Computed properties of Sr2GaSi3 (Pmm2)

The starting structure is a calculated one from the Alexandria database (agm003411936).

We optimised the atoms and lattice with plane-wave r2SCAN in our DFT code, keeping the symmetry. For comparison we relaxed it with the hybrid HSE06 (our DFT code).

Computing times, on virtual CPUs of a shared AMD EPYC server
Method | k-points | One run
r2SCAN (our DFT code) | 9×8×5 | 79 s on 1 CPU
r2SCAN (VASP) | 9×8×5 | not given
r2SCAN+SOC (our DFT code) | 9×8×5 | 2.4 min on 1 CPU
mBEEF (VASP) | 9×8×5 | not given
HSE06 (our DFT code) | 7×7×4 | 1.8 min on 2 CPUs
HISS+SOC (our DFT code) | 7×7×4 | 3.2 min on 12 CPUs
One run is the wall time to compute the 6-atom cell from scratch, at fixed geometry with those k-points, plus any analysis of its bands, orbitals and charges, which differs between methods.

The plasma energy is the unscreened one, from the bands' slopes on the Fermi surface, which was sampled on a fine grid of its own, and not on the k-mesh. It is not the plasmon's energy, which is shifted by transitions between bands. Among metals that have been measured, Drude fits to optical data mostly come within 10% of such values for simple and noble metals. They are up to about 40% lower for transition metals and their compounds, and lower still for strongly correlated ones. The mean over directions is a root mean square. The product ρλ of resistivity and mean free path follows from the Fermi surface alone, which was sampled on a fine grid of its own, and not on the k-mesh. It assumes one mean free path λ for all electrons, and gives neither ρ nor λ by itself. The smaller it is, the less resistivity a thin film's or wire's surfaces add. As a guide to real films it is rough: among metals that have been measured, fits to resistivity against thickness match it for some, and are larger for most, at times tenfold. The mean over directions is a harmonic one. HSE06 tends to make a metal's bands too wide and its moments too large, so a GGA is often nearer to measurement.

data_Sr2GaSi3
_symmetry_space_group_name_H-M 'Pmm2'
_symmetry_Int_Tables_number 25
_cell_length_a 4.181
_cell_length_b 4.705
_cell_length_c 7.082
_cell_angle_alpha 90
_cell_angle_beta 90
_cell_angle_gamma 90
loop_
_atom_site_label
_atom_site_fract_x
_atom_site_fract_y
_atom_site_fract_z
Si1 0 0.5 0.3213
Si2 0.5 0.5 0.1627
Si3 0.5 0.5 0.8297
Ga1 0 0.5 0.6627
Sr1 0 0 0.9998
Sr2 0.5 0 0.488

Property | r2SCAN | HSE06
Formation energy (eV/atom) | −0.463 | −0.385
Volume per atom (Å³) | 23.22 | 23.21
Drude plasma energy (mean over directions), in eV | 4.37 | n/a
Resistivity times mean free path, ρλ (mean over directions), in 10⁻¹⁶ Ω m² | 18.0 | n/a

It has no band gap in r2SCAN. It has none in HSE06 or HISS+SOC either.

At 0 K, PBEsol in our DFT code finds it unstable, with imaginary vibration at the zone centre (down to 53i cm⁻¹).